Relaxed structures: BiAlO3

One point defect at a time was put into BiAlO3: Al vacancy; H interstitial. The perfect cell has 40 atoms. Its lattice was held, and the atoms relaxed.

A neutral Al vacancy in BiAlO3 (R3c), 40-atom cell, spin-polarized, relaxed in PBEsol (VASP):
{"group": "R3", "cell": {"a": 10.725, "c": 13.248}, "sites": [["Al", "3a", 0, 0, 0.7781], ["Al", "9b", 0.0022, 0.5017, 0.7779], ["Al", "9b", 0.004, 0.5053, 0.2825], ["Bi", "3a", 0, 0, 0.0113], ["Bi", "3a", 0, 0, 0.4761], ["Bi", "9b", 0.0017, 0.5012, 0.5138], ["Bi", "9b", 0.0082, 0.5031, 0.0073], ["O", "9b", 0.0066, 0.1985, 0.5327], ["O", "9b", 0.0534, 0.3859, 0.6978], ["O", "9b", 0.054, 0.1979, 0.2038], ["O", "9b", 0.0549, 0.6757, 0.211], ["O", "9b", 0.0622, 0.8882, 0.7095], ["O", "9b", 0.118, 0.6757, 0.7104], ["O", "9b", 0.1642, 0.0579, 0.8745], ["O", "9b", 0.1728, 0.1213, 0.3732]]}

A neutral H interstitial in BiAlO3 (R3c), 40-atom cell, relaxed in PBEsol (VASP):
41
Lattice="-5.3624 -3.096 4.416 -5.3624 3.096 -4.416 0 -6.192 -4.416" pbc="T T T"
H -6.097 -2.245 -6.938
Bi -8.089 -4.638 -6.549
Bi -2.697 -4.61 -6.514
Bi -5.367 0.108 -6.523
O -6.719 -2.524 -6.205
O -5.09 -4.696 -6.084
O -4.072 -2.128 -6.095
Al -5.312 -3.116 -5.059
Bi -5.274 2.974 -4.395
Bi -5.356 -6.169 -4.316
Bi -2.683 -1.549 -4.322
O -3.913 0.667 -3.954
O -8.239 -6.228 -3.917
O -2.874 -6.205 -3.934
O -6.552 -4.036 -3.925
O -1.198 -3.998 -3.851
O -9.32 -3.643 -3.87
O -3.952 -3.626 -3.879
O -5.585 -1.598 -3.898
O -6.652 0.989 -3.876
Al -8.041 -4.633 -2.939
Al -2.744 -4.601 -2.94
Al -5.353 0.001 -2.939
Bi -5.407 -3.023 -2.083
O -9.421 -0.913 -1.794
O -5.142 -7.816 -1.686
O -6.834 -5.6 -1.698
O -4.012 -5.289 -1.689
O -2.452 -3.181 -1.653
O -7.789 -3.144 -1.698
O -4.122 -0.935 -1.747
O -1.339 -0.656 -1.735
O -6.716 -0.583 -1.685
Al -5.349 -6.217 -0.718
Al -7.997 -1.55 -0.725
Al -2.667 -1.537 -0.748
Bi -2.808 -4.575 0.196
O -5.495 -4.657 0.468
O -3.894 -2.436 0.487
O -6.649 -2.113 0.513
Al -5.382 -3.063 1.45
